Relaxed structures: Ir4CuGa3

Films of Ir4CuGa3 with (100) faces were cut to different thicknesses. Each has the bulk's composition, and bare surfaces. Indices refer to the conventional cell of the ordered crystal (I4/mmm). On the cubic axes of the simpler crystal in which Cu and Ga aren't told apart, (100) is of the type {110}. The in-plane lattice was held at the bulk's, and all atoms relaxed.

Ir4CuGa3 (I4/mmm), relaxed in PBEsol:
{"group": "I4/mmm", "cell": {"a": 4.239, "c": 11.964}, "sites": [["Cu", "2a", 0, 0, 0], ["Ga", "2b", 0, 0, 0.5], ["Ga", "4e", 0, 0, 0.2457], ["Ir", "8g", 0, 0.5, 0.1254]]}

The (100) surface of Ir4CuGa3 (I4/mmm), 4.2 Å film, relaxed in r2SCAN:
16
Lattice="12.0005 0 0 0 4.2493 0 0 0 15.1193" pbc="T T F"
Ga 0 2.125 6.339
Ga 3.073 2.125 6.317
Ga 8.928 2.125 6.317
Cu 6 2.125 6.399
Ir 1.504 0 6.59
Ir 10.497 0 6.59
Ir 4.496 0 6.689
Ir 7.504 0 6.689
Ir 1.504 2.125 8.43
Ir 10.496 2.125 8.43
Ir 4.496 2.125 8.53
Ir 7.504 2.125 8.53
Cu 0 0 8.721
Ga 2.928 0 8.803
Ga 6 0 8.781
Ga 9.073 0 8.803

The (100) surface of Ir4CuGa3 (I4/mmm), 4.2 Å film, relaxed in PBEsol:
16
Lattice="11.9642 0 0 0 4.2386 0 0 0 15.1193" pbc="T T F"
Ga 0 2.119 6.311
Ga 3.059 2.119 6.298
Ga 8.905 2.119 6.298
Cu 5.982 2.119 6.396
Ir 1.499 0 6.61
Ir 10.465 0 6.61
Ir 4.489 0 6.701
Ir 7.476 0 6.701
Ir 1.494 2.119 8.418
Ir 10.471 2.119 8.418
Ir 4.483 2.119 8.509
Ir 7.481 2.119 8.509
Cu 0 0 8.724
Ga 2.923 0 8.821
Ga 5.982 0 8.808
Ga 9.041 0 8.821

The (100) surface of Ir4CuGa3 (I4/mmm), 6.4 Å film, relaxed in r2SCAN:
24
Lattice="12.0005 0 0 0 4.2493 0 0 0 17.2386" pbc="T T F"
Ga 3.1 2.125 6.329
Ga 8.9 2.125 6.329
Cu 6 2.125 6.368
Ga 0 2.125 6.486
Ir 1.543 0 6.597
Ir 4.525 0 6.625
Ir 7.476 0 6.625
Ir 10.457 0 6.597
Cu 0 0 8.619
Ga 2.984 0 8.619
Ga 6 0 8.619
Ga 9.017 0 8.619
Ir 1.531 2.125 8.619
Ir 4.502 2.125 8.619
Ir 7.499 2.125 8.619
Ir 10.469 2.125 8.619
Ir 1.543 0 10.642
Ir 4.525 0 10.613
Ir 7.476 0 10.613
Ir 10.457 0 10.642
Ga 0 2.125 10.753
Ga 3.1 2.125 10.91
Cu 6 2.125 10.871
Ga 8.9 2.125 10.91

The (100) surface of Ir4CuGa3 (I4/mmm), 6.4 Å film, relaxed in PBEsol:
24
Lattice="11.9642 0 0 0 4.2386 0 0 0 17.2386" pbc="T T F"
Ga 3.082 2.119 6.327
Ga 8.882 2.119 6.327
Cu 5.982 2.119 6.379
Ga 0 2.119 6.471
Ir 1.532 0 6.606
Ir 4.515 0 6.629
Ir 7.449 0 6.629
Ir 10.432 0 6.606
Cu 0 0 8.619
Ga 2.977 0 8.619
Ga 5.982 0 8.619
Ga 8.987 0 8.619
Ir 1.523 2.119 8.619
Ir 4.49 2.119 8.619
Ir 7.474 2.119 8.619
Ir 10.441 2.119 8.619
Ir 1.532 0 10.633
Ir 4.515 0 10.61
Ir 7.449 0 10.61
Ir 10.432 0 10.633
Ga 0 2.119 10.767
Ga 3.082 2.119 10.911
Cu 5.982 2.119 10.859
Ga 8.882 2.119 10.911

The (100) surface of Ir4CuGa3 (I4/mmm), 8.5 Å film, relaxed in r2SCAN:
32
Lattice="12.0005 0 0 0 4.2493 0 0 0 19.358" pbc="T T F"
Ga 3.099 2.125 6.295
Ga 8.902 2.125 6.295
Ga 0 2.125 6.39
Cu 6 2.125 6.383
Ir 1.529 0 6.565
Ir 10.472 0 6.565
Ir 4.539 0 6.661
Ir 7.461 0 6.661
Cu 0 0 8.586
Ga 2.957 0 8.622
Ga 9.044 0 8.622
Ir 1.516 2.125 8.616
Ir 10.485 2.125 8.616
Ga 6 0 8.701
Ir 4.499 2.125 8.654
Ir 7.502 2.125 8.654
Ir 1.502 0 10.704
Ir 4.485 0 10.742
Ir 7.516 0 10.742
Ir 10.499 0 10.704
Ga 0 2.125 10.656
Ga 3.043 2.125 10.736
Ga 8.957 2.125 10.736
Cu 6 2.125 10.771
Ir 1.461 2.125 12.697
Ir 10.539 2.125 12.697
Ir 4.472 2.125 12.793
Ir 7.529 2.125 12.793
Cu 0 0 12.975
Ga 6 0 12.968
Ga 2.901 0 13.063
Ga 9.099 0 13.063

The (100) surface of Ir4CuGa3 (I4/mmm), 8.5 Å film, relaxed in PBEsol:
32
Lattice="11.9642 0 0 0 4.2386 0 0 0 19.358" pbc="T T F"
Ga 3.086 2.119 6.294
Ga 8.878 2.119 6.294
Ga 0 2.119 6.375
Cu 5.982 2.119 6.391
Ir 1.521 0 6.584
Ir 10.443 0 6.584
Ir 4.532 0 6.671
Ir 7.433 0 6.671
Cu 0 0 8.598
Ga 2.954 0 8.633
Ga 9.01 0 8.633
Ir 1.51 2.119 8.608
Ir 10.454 2.119 8.608
Ga 5.982 0 8.715
Ir 4.489 2.119 8.65
Ir 7.475 2.119 8.65
Ga 0 2.119 10.643
Ir 1.493 0 10.707
Ir 4.472 0 10.75
Ir 7.492 0 10.75
Ir 10.471 0 10.707
Ga 3.028 2.119 10.725
Ga 8.936 2.119 10.725
Cu 5.982 2.119 10.76
Ir 1.451 2.119 12.687
Ir 10.514 2.119 12.687
Ir 4.461 2.119 12.774
Ir 7.503 2.119 12.774
Cu 0 0 12.967
Ga 5.982 0 12.983
Ga 2.896 0 13.064
Ga 9.068 0 13.064

The (100) surface of Ir4CuGa3 (I4/mmm), 10.6 Å film, relaxed in r2SCAN:
40
Lattice="12.0005 0 0 0 4.2493 0 0 0 21.4773" pbc="T T F"
Ga 3.081 2.125 6.304
Ga 8.92 2.125 6.304
Ga 0 2.125 6.412
Cu 6 2.125 6.376
Ir 1.515 0 6.574
Ir 4.525 0 6.63
Ir 7.475 0 6.63
Ir 10.485 0 6.574
Cu 0 0 8.613
Ga 2.955 0 8.606
Ga 9.045 0 8.606
Ir 4.495 2.125 8.635
Ir 7.505 2.125 8.635
Ga 6 0 8.655
Ir 1.507 2.125 8.657
Ir 10.494 2.125 8.657
Ir 1.508 0 10.739
Ir 4.491 0 10.739
Ir 7.51 0 10.739
Ir 10.493 0 10.739
Ga 0 2.125 10.739
Ga 3.06 2.125 10.739
Cu 6 2.125 10.739
Ga 8.941 2.125 10.739
Ga 6 0 12.822
Ir 1.507 2.125 12.82
Ir 4.495 2.125 12.843
Ir 7.505 2.125 12.843
Ir 10.494 2.125 12.82
Cu 0 0 12.864
Ga 2.955 0 12.871
Ga 9.045 0 12.871
Ir 4.525 0 14.848
Ir 7.475 0 14.848
Ir 1.515 0 14.903
Ir 10.485 0 14.903
Ga 0 2.125 15.065
Cu 6 2.125 15.101
Ga 3.081 2.125 15.173
Ga 8.92 2.125 15.173

The (100) surface of Ir4CuGa3 (I4/mmm), 10.6 Å film, relaxed in PBEsol:
40
Lattice="11.9642 0 0 0 4.2386 0 0 0 21.4773" pbc="T T F"
Ga 3.067 2.119 6.307
Ga 8.897 2.119 6.307
Ga 0 2.119 6.402
Cu 5.982 2.119 6.389
Ir 1.507 0 6.591
Ir 4.518 0 6.641
Ir 7.447 0 6.641
Ir 10.457 0 6.591
Cu 0 0 8.622
Ga 2.95 0 8.615
Ga 9.015 0 8.615
Ir 4.484 2.119 8.639
Ir 7.48 2.119 8.639
Ga 5.982 0 8.667
Ir 1.499 2.119 8.657
Ir 10.465 2.119 8.657
Ir 1.498 0 10.739
Ir 4.477 0 10.739
Ir 7.487 0 10.739
Ir 10.466 0 10.739
Ga 0 2.119 10.739
Ga 3.043 2.119 10.739
Cu 5.982 2.119 10.739
Ga 8.921 2.119 10.739
Ga 5.982 0 12.811
Ir 1.499 2.119 12.821
Ir 4.484 2.119 12.838
Ir 7.48 2.119 12.838
Ir 10.465 2.119 12.821
Cu 0 0 12.855
Ga 2.95 0 12.863
Ga 9.015 0 12.863
Ir 4.518 0 14.836
Ir 7.447 0 14.836
Ir 1.507 0 14.886
Ir 10.457 0 14.886
Ga 0 2.119 15.075
Cu 5.982 2.119 15.089
Ga 3.067 2.119 15.17
Ga 8.897 2.119 15.17
